Relaxed structures: Y2InGaO6

In Y2InGaO6, every In atom was replaced by Al, Sc or Tl. Each began in the structure of Y2InGaO6, and the atoms and the lattice relaxed within its symmetry.

Y2AlGaO6 (R3), relaxed in r2SCAN (VASP):
{"group": "R3", "cell": {"a": 5.379, "c": 14.008}, "sites": [["Al", "3a", 0, 0, 0.5995], ["Ga", "3a", 0, 0, 0.3932], ["O", "9b", 0.0011, 0.3213, 0.6666], ["O", "9b", 0.071, 0.6757, 0.1707], ["Y", "3a", 0, 0, 0.1079], ["Y", "3a", 0, 0, 0.8874]]}

Y2AlGaO6 (R3), relaxed in PBEsol (VASP):
{"group": "R3", "cell": {"a": 5.362, "c": 14.013}, "sites": [["Al", "3a", 0, 0, 0.4003], ["Ga", "3a", 0, 0, 0.6072], ["O", "9b", 0.0092, 0.7365, 0.496], ["O", "9b", 0.0128, 0.3427, 0], ["Y", "3a", 0, 0, 0.1123], ["Y", "3a", 0, 0, 0.8922]]}

Y2ScGaO6 (R3), relaxed in PBEsol (VASP):
{"group": "R3", "cell": {"a": 5.478, "c": 14.329}, "sites": [["Ga", "3a", 0, 0, 0.3966], ["O", "9b", 0.0039, 0.355, 0.6669], ["O", "9b", 0.0077, 0.7282, 0.4978], ["Sc", "3a", 0, 0, 0.6069], ["Y", "3a", 0, 0, 0.1109], ["Y", "3a", 0, 0, 0.8914]]}

Y2TlGaO6 (R3), relaxed in PBEsol (VASP):
{"group": "R3", "cell": {"a": 5.534, "c": 14.741}, "sites": [["Ga", "3a", 0, 0, 0.5976], ["O", "9b", 0.0501, 0.3366, 0.666], ["O", "9b", 0.0602, 0.686, 0.1753], ["Tl", "3a", 0, 0, 0.3824], ["Y", "3a", 0, 0, 0.1074], ["Y", "3a", 0, 0, 0.8887]]}
